Relaxed structures: Pd2Al

Films of Pd2Al with (001) faces were cut to different thicknesses. Each has the bulk's composition, and bare surfaces. The in-plane lattice was held at the bulk's, and all atoms relaxed.

Pd2Al (Pnma), relaxed in r2SCAN+rVV10:
{"group": "Pnma", "cell": {"a": 5.391, "b": 4.061, "c": 7.779}, "sites": [["Al", "4c", 0.1935, 0.25, 0.1045], ["Pd", "4c", 0.0424, 0.25, 0.7875], ["Pd", "4c", 0.1653, 0.25, 0.4333]]}

The (001) surface of Pd2Al (Pnma), 3.9 Å film, relaxed in r2SCAN:
6
Lattice="5.4132 0 0 0 4.0726 0 0 0 15.8512" pbc="T T F"
Pd 4.405 3.054 6.516
Al 1.675 3.054 6.96
Pd 0.325 1.018 7.943
Pd 3.032 1.018 7.908
Al 4.382 3.054 8.891
Pd 1.699 3.054 9.335

The (001) surface of Pd2Al (Pnma), 3.9 Å film, relaxed in PBEsol:
6
Lattice="5.3819 0 0 0 4.0513 0 0 0 15.8512" pbc="T T F"
Pd 4.372 3.038 6.538
Al 1.671 3.038 6.933
Pd 0.326 1.013 7.934
Pd 3.017 1.013 7.917
Al 4.362 3.038 8.918
Pd 1.681 3.038 9.313

The (001) surface of Pd2Al (Pnma), 3.9 Å film, relaxed in r2SCAN+rVV10:
6
Lattice="5.391 0 0 0 4.0601 0 0 0 15.8512" pbc="T T F"
Pd 4.392 3.045 6.524
Al 1.666 3.045 6.947
Pd 0.321 1.015 7.949
Pd 3.017 1.015 7.902
Al 4.362 3.045 8.904
Pd 1.696 3.045 9.327

The (001) surface of Pd2Al (Pnma), 7.8 Å film, relaxed in r2SCAN:
12
Lattice="5.4132 0 0 0 4.0726 0 0 0 19.7408" pbc="T T F"
Pd 4.478 3.054 6.647
Al 1.596 3.054 6.926
Pd 2.914 1.018 7.614
Pd 0.271 1.018 8.09
Al 4.448 3.054 9.088
Pd 1.809 3.054 9.423
Pd 3.605 1.018 10.318
Al 0.965 1.018 10.653
Pd 5.142 3.054 11.651
Pd 2.499 3.054 12.127
Al 3.817 1.018 12.815
Pd 0.935 1.018 13.094

The (001) surface of Pd2Al (Pnma), 7.8 Å film, relaxed in PBEsol:
12
Lattice="5.3819 0 0 0 4.0513 0 0 0 19.7408" pbc="T T F"
Pd 4.436 3.038 6.659
Al 1.596 3.038 6.913
Pd 2.904 1.013 7.649
Pd 0.269 1.013 8.079
Al 4.413 3.038 9.093
Pd 1.793 3.038 9.414
Pd 3.589 1.013 10.327
Al 0.968 1.013 10.648
Pd 5.113 3.038 11.662
Pd 2.478 3.038 12.091
Al 3.786 1.013 12.828
Pd 0.946 1.013 13.082

The (001) surface of Pd2Al (Pnma), 7.8 Å film, relaxed in r2SCAN+rVV10:
12
Lattice="5.391 0 0 0 4.0601 0 0 0 19.7408" pbc="T T F"
Pd 4.456 3.045 6.652
Al 1.596 3.045 6.916
Pd 2.905 1.015 7.629
Pd 0.269 1.015 8.093
Al 4.432 3.045 9.093
Pd 1.803 3.045 9.417
Pd 3.588 1.015 10.324
Al 0.959 1.015 10.648
Pd 5.122 3.045 11.648
Pd 2.486 3.045 12.112
Al 3.795 1.015 12.825
Pd 0.935 1.015 13.089

The (001) surface of Pd2Al (Pnma), 11.7 Å film, relaxed in r2SCAN:
18
Lattice="5.4132 0 0 0 4.0726 0 0 0 23.6304" pbc="T T F"
Pd 4.496 3.054 6.619
Al 1.593 3.054 6.925
Pd 2.931 1.018 7.618
Pd 0.27 1.018 8.111
Al 4.402 3.054 9.049
Pd 1.823 3.054 9.395
Pd 3.614 1.018 10.373
Al 1.034 1.018 10.666
Pd 5.189 3.054 11.511
Pd 2.483 3.054 12.119
Al 3.74 1.018 12.965
Pd 0.907 1.018 13.257
Pd 4.53 3.054 14.236
Al 1.695 3.054 14.581
Pd 2.977 1.018 15.519
Pd 0.224 1.018 16.012
Al 4.299 3.054 16.705
Pd 1.79 3.054 17.012

The (001) surface of Pd2Al (Pnma), 11.7 Å film, relaxed in PBEsol:
18
Lattice="5.3819 0 0 0 4.0513 0 0 0 23.6304" pbc="T T F"
Pd 4.455 3.038 6.64
Al 1.602 3.038 6.919
Pd 2.927 1.013 7.667
Pd 0.276 1.013 8.097
Al 4.378 3.038 9.063
Pd 1.804 3.038 9.399
Pd 3.591 1.013 10.391
Al 1.017 1.013 10.656
Pd 5.155 3.038 11.531
Pd 2.465 3.038 12.1
Al 3.708 1.013 12.974
Pd 0.9 1.013 13.239
Pd 4.495 3.038 14.231
Al 1.687 3.038 14.568
Pd 2.966 1.013 15.533
Pd 0.236 1.013 15.963
Al 4.293 3.038 16.711
Pd 1.764 3.038 16.99

The (001) surface of Pd2Al (Pnma), 11.7 Å film, relaxed in r2SCAN+rVV10:
18
Lattice="5.391 0 0 0 4.0601 0 0 0 23.6304" pbc="T T F"
Pd 4.473 3.045 6.631
Al 1.594 3.045 6.921
Pd 2.922 1.015 7.642
Pd 0.27 1.015 8.118
Al 4.389 3.045 9.06
Pd 1.815 3.045 9.396
Pd 3.596 1.015 10.382
Al 1.022 1.015 10.663
Pd 5.166 3.045 11.52
Pd 2.471 3.045 12.11
Al 3.718 1.015 12.968
Pd 0.901 1.015 13.248
Pd 4.51 3.045 14.234
Al 1.694 3.045 14.57
Pd 2.965 1.015 15.512
Pd 0.227 1.015 15.989
Al 4.29 3.045 16.709
Pd 1.778 3.045 16.999

The (001) surface of Pd2Al (Pnma), 15.6 Å film, relaxed in r2SCAN:
24
Lattice="5.4132 0 0 0 4.0726 0 0 0 27.52" pbc="T T F"
Pd 4.497 3.054 6.609
Al 1.601 3.054 6.914
Pd 2.928 1.018 7.606
Pd 0.268 1.018 8.095
Al 4.395 3.054 9.046
Pd 1.808 3.054 9.395
Pd 3.598 1.018 10.357
Al 1.015 1.018 10.658
Pd 5.169 3.054 11.52
Pd 2.48 3.054 12.125
Al 3.762 1.018 12.932
Pd 0.889 1.018 13.228
Pd 4.524 3.054 14.292
Al 1.651 3.054 14.588
Pd 2.934 1.018 15.395
Pd 0.244 1.018 16
Al 4.398 3.054 16.862
Pd 1.815 3.054 17.163
Pd 3.606 1.018 18.125
Al 1.018 1.018 18.474
Pd 5.145 3.054 19.425
Pd 2.485 3.054 19.914
Al 3.812 1.018 20.606
Pd 0.916 1.018 20.911

The (001) surface of Pd2Al (Pnma), 15.6 Å film, relaxed in PBEsol:
24
Lattice="5.3819 0 0 0 4.0513 0 0 0 27.52" pbc="T T F"
Pd 4.457 3.038 6.637
Al 1.609 3.038 6.915
Pd 2.923 1.013 7.659
Pd 0.273 1.013 8.089
Al 4.371 3.038 9.063
Pd 1.789 3.038 9.405
Pd 3.58 1.013 10.377
Al 1.006 1.013 10.662
Pd 5.138 3.038 11.544
Pd 2.463 3.038 12.11
Al 3.733 1.013 12.943
Pd 0.889 1.013 13.227
Pd 4.493 3.038 14.293
Al 1.648 3.038 14.577
Pd 2.919 1.013 15.41
Pd 0.244 1.013 15.976
Al 4.376 3.038 16.858
Pd 1.802 3.038 17.143
Pd 3.593 1.013 18.115
Al 1.011 1.013 18.457
Pd 5.109 3.038 19.431
Pd 2.458 3.038 19.861
Al 3.773 1.013 20.605
Pd 0.924 1.013 20.883

The (001) surface of Pd2Al (Pnma), 15.6 Å film, relaxed in r2SCAN+rVV10:
24
Lattice="5.391 0 0 0 4.0601 0 0 0 27.52" pbc="T T F"
Pd 4.472 3.045 6.628
Al 1.598 3.045 6.916
Pd 2.916 1.015 7.634
Pd 0.265 1.015 8.108
Al 4.381 3.045 9.063
Pd 1.799 3.045 9.403
Pd 3.582 1.015 10.371
Al 1.006 1.015 10.662
Pd 5.148 3.045 11.533
Pd 2.468 3.045 12.123
Al 3.741 1.015 12.939
Pd 0.886 1.015 13.228
Pd 4.505 3.045 14.292
Al 1.65 3.045 14.581
Pd 2.923 1.015 15.397
Pd 0.243 1.015 15.987
Al 4.385 3.045 16.858
Pd 1.809 3.045 17.149
Pd 3.592 1.015 18.117
Al 1.01 1.015 18.457
Pd 5.126 3.045 19.412
Pd 2.475 3.045 19.886
Al 3.792 1.015 20.604
Pd 0.919 1.015 20.892
